Crystal record: SrEuRu4Al6 (P6/mmm)

SrEuRu4Al6 was built from EuRu2Al3 (P6/mmm; itself made from EuCu2Al3 by substitution) by replacing 50% of the Eu by Y in an ordered pattern, then replacing Y by Sr.

Structure relaxed by PBEsol in the program VASP. Relaxed separately: the machine-learned potential MACE-MPA-0.

Computing times, on virtual CPUs of a shared server
Method | k-points | One run
PBEsol (VASP) | 7×7×4 | 9.2 min on 16 CPUs
MACE-MPA-0 | n/a | under 1 s on 1 CPU
One run is the wall time to compute the 12-atom cell from scratch, at fixed geometry with those k-points, plus any analysis of its bands, orbitals and charges, which differs between methods.

The density of states is a broadened average over interpolated bands, and can be 20% or more from the value at the Fermi level itself. PBEsol: Without U the 4f levels lie too near the Fermi level. The spins were started parallel, and another order may lie lower.

data_SrEuRu4Al6
_symmetry_space_group_name_H-M 'P6/mmm'
_symmetry_Int_Tables_number 191
_cell_length_a 5.558
_cell_length_b 5.558
_cell_length_c 7.909
_cell_angle_alpha 90
_cell_angle_beta 90
_cell_angle_gamma 120
loop_
_atom_site_label
_atom_site_fract_x
_atom_site_fract_y
_atom_site_fract_z
Al1 0 0.5 0.2506
Ru1 0.3333 0.6667 0
Ru2 0.3333 0.6667 0.5
Sr1 0 0 0
Eu1 0 0 0.5

Method | Formation energy (eV/atom) | Spin moment per atom (μB) | Volume per atom (Å³) | Density of states within 0.4 eV of E_F (states/eV per atom)
PBEsol | −0.405 | 0.63 | 17.63 | 0.99
MACE-MPA-0 | −0.414 | n/a | 18.18 | n/a

It has no band gap in PBEsol, and the states at the Fermi level are mainly Ru d and Eu f.

At 0 K, MACE-MPA-0 finds it unstable, with imaginary vibration at the zone centre (down to 57i cm⁻¹).